Relaxed structures: Ga5AlP2As4

One point defect at a time was put into Ga5AlP2As4: P vacancy (site 1 of 2); Al-on-Ga antisite (site 4 of 5); As-on-Ga antisite (site 4 of 5). The perfect cell has 24 atoms. Its lattice was held, and the atoms relaxed.

Ga5AlP2As4 (Pmm2), relaxed in PBEsol:
{"group": "Pmm2", "cell": {"a": 3.953, "b": 3.954, "c": 16.74}, "sites": [["Al", "1b", 0, 0.5, 0.4979], ["As", "1a", 0, 0, 0.5836], ["As", "1d", 0.5, 0.5, 0.0832], ["As", "1d", 0.5, 0.5, 0.4123], ["As", "1d", 0.5, 0.5, 0.7543], ["Ga", "1b", 0, 0.5, 0.1684], ["Ga", "1b", 0, 0.5, 0.8396], ["Ga", "1c", 0.5, 0, 0.3268], ["Ga", "1c", 0.5, 0, 0.6692], ["Ga", "1c", 0.5, 0, 0.9981], ["P", "1a", 0, 0, 0.2476], ["P", "1a", 0, 0, 0.9188]]}

Ga5AlP2As4 (Pmm2), relaxed in r2SCAN+D3(BJ)-ATM:
{"group": "Pmm2", "cell": {"a": 3.944, "b": 3.945, "c": 16.713}, "sites": [["Al", "1b", 0, 0.5, 0.498], ["As", "1a", 0, 0, 0.5834], ["As", "1d", 0.5, 0.5, 0.0832], ["As", "1d", 0.5, 0.5, 0.4127], ["As", "1d", 0.5, 0.5, 0.7541], ["Ga", "1b", 0, 0.5, 0.1683], ["Ga", "1b", 0, 0.5, 0.8393], ["Ga", "1c", 0.5, 0, 0.3272], ["Ga", "1c", 0.5, 0, 0.669], ["Ga", "1c", 0.5, 0, 0.9982], ["P", "1a", 0, 0, 0.2477], ["P", "1a", 0, 0, 0.9187]]}

A neutral P vacancy (site 1 of 2) in Ga5AlP2As4 (Pmm2), 24-atom cell, relaxed in r2SCAN:
23
Lattice="-3.9592 3.9588 0 3.9592 3.9588 0 0 -3.9588 -16.774" pbc="T T T"
P -0.003 -2.104 -15.461
P -0.003 1.822 -15.478
Ga -1.976 1.896 -14.111
Ga 1.969 1.896 -14.111
As -1.994 -0.057 -12.649
As 1.987 -0.057 -12.649
Ga -0.003 0.025 -11.215
Ga -0.003 3.974 -11.178
As -0.003 -1.914 -9.734
As -0.003 2.005 -9.722
Al -1.991 2.107 -8.266
Al 1.984 2.107 -8.266
As -1.8 4.107 -6.77
As 1.793 4.107 -6.77
Ga -0.003 0.625 -5.909
Ga -0.003 4.496 -4.762
P -0.003 2.112 -4.155
Ga -2.045 1.671 -3.017
Ga 2.038 1.671 -3.017
As -2.037 3.683 -1.528
As 2.03 3.683 -1.528
Ga -0.003 3.771 -0.107
Ga -0.003 7.776 -0.019

A neutral P vacancy (site 1 of 2) in Ga5AlP2As4 (Pmm2), 24-atom cell, relaxed in PBEsol:
23
Lattice="-3.9537 3.9532 0 3.9537 3.9532 0 0 -3.9532 -16.7397" pbc="T T T"
P -0.003 1.818 -15.456
P -0.003 -2.098 -15.436
Ga -1.972 1.891 -14.089
Ga 1.966 1.891 -14.089
As -1.994 -0.061 -12.626
As 1.988 -0.061 -12.626
Ga -0.003 0.02 -11.195
Ga -0.003 3.964 -11.146
As -0.003 -1.913 -9.708
As -0.003 1.991 -9.697
Al -1.986 2.097 -8.233
Al 1.979 2.097 -8.233
As -1.769 4.094 -6.73
As 1.762 4.094 -6.73
Ga -0.003 0.638 -5.916
Ga -0.003 4.516 -4.723
P -0.003 2.13 -4.155
Ga -2.047 1.669 -3.027
Ga 2.04 1.669 -3.027
As -2.036 3.675 -1.538
As 2.029 3.675 -1.538
Ga -0.003 3.767 -0.119
Ga -0.003 7.77 -0.021

A neutral P vacancy (site 1 of 2) in Ga5AlP2As4 (Pmm2), 24-atom cell, relaxed in r2SCAN+D3(BJ)-ATM:
23
Lattice="-3.9448 3.9444 0 3.9448 3.9444 0 0 -3.9444 -16.713" pbc="T T T"
P -0.003 -2.094 -15.406
P -0.003 1.815 -15.426
Ga -1.968 1.889 -14.061
Ga 1.961 1.889 -14.061
As -1.987 -0.058 -12.603
As 1.98 -0.058 -12.603
Ga -0.003 0.022 -11.174
Ga -0.003 3.959 -11.134
As -0.003 -1.909 -9.694
As -0.003 1.994 -9.686
Al -1.982 2.095 -8.231
Al 1.975 2.095 -8.231
As -1.789 4.087 -6.738
As 1.782 4.087 -6.738
Ga -0.003 0.616 -5.882
Ga -0.003 4.488 -4.743
P -0.003 2.11 -4.141
Ga -2.045 1.669 -3.013
Ga 2.038 1.669 -3.013
As -2.031 3.672 -1.528
As 2.024 3.672 -1.528
Ga -0.003 3.758 -0.113
Ga -0.003 7.751 -0.02

A neutral Al-on-Ga antisite (site 4 of 5) in Ga5AlP2As4 (Pmm2), 24-atom cell, relaxed in r2SCAN:
24
Lattice="-3.9592 3.9588 0 3.9592 3.9588 0 0 -3.9588 -16.774" pbc="T T T"
Ga 0 0 -16.74
Ga 0 3.959 -16.743
P 0 -1.98 -15.409
P 0 1.98 -15.409
Ga -1.98 1.979 -14.077
Ga 1.98 1.979 -14.077
As -1.979 0 -12.649
As 1.979 0 -12.649
Ga 0 0 -11.221
Ga 0 3.959 -11.224
As 0 -1.981 -9.788
As 0 1.981 -9.788
Al -1.98 1.979 -8.357
Al 1.98 1.979 -8.357
As -1.976 3.959 -6.925
As 1.976 3.959 -6.925
Ga 0 0 -5.492
Al 0 3.959 -5.488
P 0 1.977 -4.156
P 0 5.94 -4.156
Ga -1.98 1.979 -2.821
Ga 1.98 1.979 -2.821
As -1.978 3.959 -1.394
As 1.978 3.959 -1.394

A neutral Al-on-Ga antisite (site 4 of 5) in Ga5AlP2As4 (Pmm2), 24-atom cell, relaxed in PBEsol:
24
Lattice="-3.9537 3.9532 0 3.9537 3.9532 0 0 -3.9532 -16.7397" pbc="T T T"
Ga 0 0 -16.704
Ga 0 3.953 -16.708
P 0 -1.978 -15.38
P 0 1.978 -15.38
Ga -1.977 1.977 -14.054
Ga 1.977 1.977 -14.054
As -1.976 0 -12.628
As 1.976 0 -12.628
Ga 0 0 -11.202
Ga 0 3.953 -11.206
As 0 -1.979 -9.773
As 0 1.979 -9.773
Al -1.977 1.977 -8.339
Al 1.977 1.977 -8.339
As -1.975 3.953 -6.905
As 1.975 3.953 -6.905
Ga 0 0 -5.475
Al 0 3.953 -5.47
P 0 1.972 -4.143
P 0 5.935 -4.143
Ga -1.977 1.977 -2.814
Ga 1.977 1.977 -2.814
As -1.974 3.953 -1.39
As 1.974 3.953 -1.39

A neutral Al-on-Ga antisite (site 4 of 5) in Ga5AlP2As4 (Pmm2), 24-atom cell, relaxed in r2SCAN+D3(BJ)-ATM:
24
Lattice="-3.9448 3.9444 0 3.9448 3.9444 0 0 -3.9444 -16.713" pbc="T T T"
Ga 0 0 -16.679
Ga 0 3.944 -16.682
P 0 -1.973 -15.354
P 0 1.973 -15.354
Ga -1.972 1.972 -14.027
Ga 1.972 1.972 -14.027
As -1.972 0 -12.604
As 1.972 0 -12.604
Ga 0 0 -11.181
Ga 0 3.944 -11.184
As 0 -1.974 -9.753
As 0 1.974 -9.753
Al -1.972 1.972 -8.326
Al 1.972 1.972 -8.326
As -1.969 3.944 -6.899
As 1.969 3.944 -6.899
Ga 0 0 -5.471
Al 0 3.944 -5.468
P 0 1.97 -4.141
P 0 5.919 -4.141
Ga -1.972 1.972 -2.81
Ga 1.972 1.972 -2.81
As -1.971 3.944 -1.389
As 1.971 3.944 -1.389

A neutral As-on-Ga antisite (site 4 of 5) in Ga5AlP2As4 (Pmm2), 24-atom cell, relaxed in r2SCAN:
24
Lattice="-3.9592 3.9588 0 3.9592 3.9588 0 0 -3.9588 -16.774" pbc="T T T"
Ga 0 0 -16.699
Ga 0 3.959 -16.741
P 0 -1.99 -15.401
P 0 1.99 -15.401
Ga -1.98 1.979 -14.081
Ga 1.98 1.979 -14.081
As -1.966 0 -12.664
As 1.966 0 -12.664
Ga 0 3.959 -11.275
Ga 0 0 -11.226
As 0 -2.001 -9.823
As 0 2.001 -9.823
Al -1.98 1.979 -8.403
Al 1.98 1.979 -8.403
As -2.088 3.959 -6.996
As 2.088 3.959 -6.996
Ga 0 0 -5.459
As 0 3.959 -5.481
P 0 1.879 -4.081
P 0 6.038 -4.081
Ga -1.98 1.979 -2.778
Ga 1.98 1.979 -2.778
As -1.961 3.959 -1.364
As 1.961 3.959 -1.364

A neutral As-on-Ga antisite (site 4 of 5) in Ga5AlP2As4 (Pmm2), 24-atom cell, relaxed in PBEsol:
24
Lattice="-3.9537 3.9532 0 3.9537 3.9532 0 0 -3.9532 -16.7397" pbc="T T T"
Ga 0 0 -16.664
Ga 0 3.953 -16.706
P 0 -1.988 -15.373
P 0 1.988 -15.373
Ga -1.977 1.977 -14.058
Ga 1.977 1.977 -14.058
As -1.962 0 -12.642
As 1.962 0 -12.642
Ga 0 3.953 -11.257
Ga 0 0 -11.202
As 0 -1.999 -9.804
As 0 1.999 -9.804
Al -1.977 1.977 -8.383
Al 1.977 1.977 -8.383
As -2.08 3.953 -6.968
As 2.08 3.953 -6.968
As 0 3.953 -5.463
Ga 0 0 -5.438
P 0 1.886 -4.076
P 0 6.021 -4.076
Ga -1.977 1.977 -2.776
Ga 1.977 1.977 -2.776
As -1.96 3.953 -1.363
As 1.96 3.953 -1.363

A neutral As-on-Ga antisite (site 4 of 5) in Ga5AlP2As4 (Pmm2), 24-atom cell, relaxed in r2SCAN+D3(BJ)-ATM:
24
Lattice="-3.9448 3.9444 0 3.9448 3.9444 0 0 -3.9444 -16.713" pbc="T T T"
Ga 0 3.944 -16.681
Ga 0 0 -16.637
P 0 -1.984 -15.346
P 0 1.984 -15.346
Ga -1.972 1.972 -14.03
Ga 1.972 1.972 -14.03
As -1.959 0 -12.619
As 1.959 0 -12.619
Ga 0 0 -11.185
Ga 0 3.944 -11.235
As 0 -1.994 -9.787
As 0 1.994 -9.787
Al -1.972 1.972 -8.372
Al 1.972 1.972 -8.372
As -2.08 3.944 -6.969
As 2.08 3.944 -6.969
As 0 3.944 -5.459
Ga 0 0 -5.439
P 0 1.873 -4.066
P 0 6.016 -4.066
Ga -1.972 1.972 -2.768
Ga 1.972 1.972 -2.768
As -1.953 3.944 -1.359
As 1.953 3.944 -1.359
